Relaxed structures: YNbCoAu

A uniaxial stress strained YNbCoAu along [001]. Positive strain is tensile. Indices refer to the conventional cell of the ordered crystal (Amm2). The atoms and the rest of the lattice relaxed, so that the only stress is the imposed one.

YNbCoAu (Amm2), unstable to distortion according to a learned potential, relaxed in PBEsol (Quantum ESPRESSO):
{"group": "Amm2", "cell": {"a": 4.031, "b": 3.322, "c": 10.866}, "sites": [["Au", "2b", 0.5, 0, 0.0692], ["Co", "2a", 0, 0, 0.9025], ["Nb", "2b", 0.5, 0, 0.3645], ["Y", "2a", 0, 0, 0.6637]]}

YNbCoAu (Amm2), -1.5% uniaxial strain along [001], relaxed in r2SCAN (VASP):
{"group": "Amm2", "cell": {"a": 4.037, "b": 3.371, "c": 10.988}, "sites": [["Au", "2b", 0.5, 0, 0.069], ["Co", "2a", 0, 0, 0.9018], ["Nb", "2b", 0.5, 0, 0.3655], ["Y", "2a", 0, 0, 0.6638]]}

YNbCoAu (Amm2), -1.5% uniaxial strain along [001], relaxed in PBEsol (Quantum ESPRESSO):
{"group": "Amm2", "cell": {"a": 4.073, "b": 3.322, "c": 10.702}, "sites": [["Au", "2b", 0.5, 0, 0.0711], ["Co", "2a", 0, 0, 0.9033], ["Nb", "2b", 0.5, 0, 0.3637], ["Y", "2a", 0, 0, 0.662]]}

YNbCoAu (Amm2), -0.75% uniaxial strain along [001], relaxed in r2SCAN (VASP):
{"group": "Amm2", "cell": {"a": 4.015, "b": 3.372, "c": 11.072}, "sites": [["Au", "2b", 0.5, 0, 0.068], ["Co", "2a", 0, 0, 0.9014], ["Nb", "2b", 0.5, 0, 0.3659], ["Y", "2a", 0, 0, 0.6647]]}

YNbCoAu (Amm2), -0.75% uniaxial strain along [001], relaxed in PBEsol (Quantum ESPRESSO):
{"group": "Amm2", "cell": {"a": 4.052, "b": 3.322, "c": 10.783}, "sites": [["Au", "2b", 0.5, 0, 0.0701], ["Co", "2a", 0, 0, 0.9029], ["Nb", "2b", 0.5, 0, 0.3641], ["Y", "2a", 0, 0, 0.6629]]}

YNbCoAu (Amm2), +0.75% uniaxial strain along [001], relaxed in r2SCAN (VASP):
{"group": "Amm2", "cell": {"a": 3.971, "b": 3.375, "c": 11.239}, "sites": [["Au", "2b", 0.5, 0, 0.0663], ["Co", "2a", 0, 0, 0.9005], ["Nb", "2b", 0.5, 0, 0.3669], ["Y", "2a", 0, 0, 0.6663]]}

YNbCoAu (Amm2), +0.75% uniaxial strain along [001], relaxed in PBEsol (Quantum ESPRESSO):
{"group": "Amm2", "cell": {"a": 4.01, "b": 3.323, "c": 10.946}, "sites": [["Au", "2b", 0.5, 0, 0.0684], ["Co", "2a", 0, 0, 0.9021], ["Nb", "2b", 0.5, 0, 0.365], ["Y", "2a", 0, 0, 0.6646]]}

YNbCoAu (Amm2), +1.5% uniaxial strain along [001], relaxed in r2SCAN (VASP):
{"group": "Amm2", "cell": {"a": 3.95, "b": 3.376, "c": 11.323}, "sites": [["Au", "2b", 0.5, 0, 0.0654], ["Co", "2a", 0, 0, 0.9002], ["Nb", "2b", 0.5, 0, 0.3673], ["Y", "2a", 0, 0, 0.6671]]}

YNbCoAu (Amm2), +1.5% uniaxial strain along [001], relaxed in PBEsol (Quantum ESPRESSO):
{"group": "Amm2", "cell": {"a": 3.989, "b": 3.324, "c": 11.028}, "sites": [["Au", "2b", 0.5, 0, 0.0675], ["Co", "2a", 0, 0, 0.9017], ["Nb", "2b", 0.5, 0, 0.3654], ["Y", "2a", 0, 0, 0.6654]]}

YNbCoAu (Amm2), +1.5% uniaxial strain along [001], other dimensions held, relaxed in r2SCAN (VASP):
{"group": "Amm2", "cell": {"a": 3.993, "b": 3.374, "c": 11.323}, "sites": [["Au", "2b", 0.5, 0, 0.0657], ["Co", "2a", 0, 0, 0.9004], ["Nb", "2b", 0.5, 0, 0.3674], ["Y", "2a", 0, 0, 0.6666]]}

YNbCoAu (Amm2), +1.5% uniaxial strain along [001], other dimensions held, relaxed in PBEsol (Quantum ESPRESSO):
{"group": "Amm2", "cell": {"a": 4.031, "b": 3.322, "c": 11.028}, "sites": [["Au", "2b", 0.5, 0, 0.0678], ["Co", "2a", 0, 0, 0.902], ["Nb", "2b", 0.5, 0, 0.3655], ["Y", "2a", 0, 0, 0.6648]]}
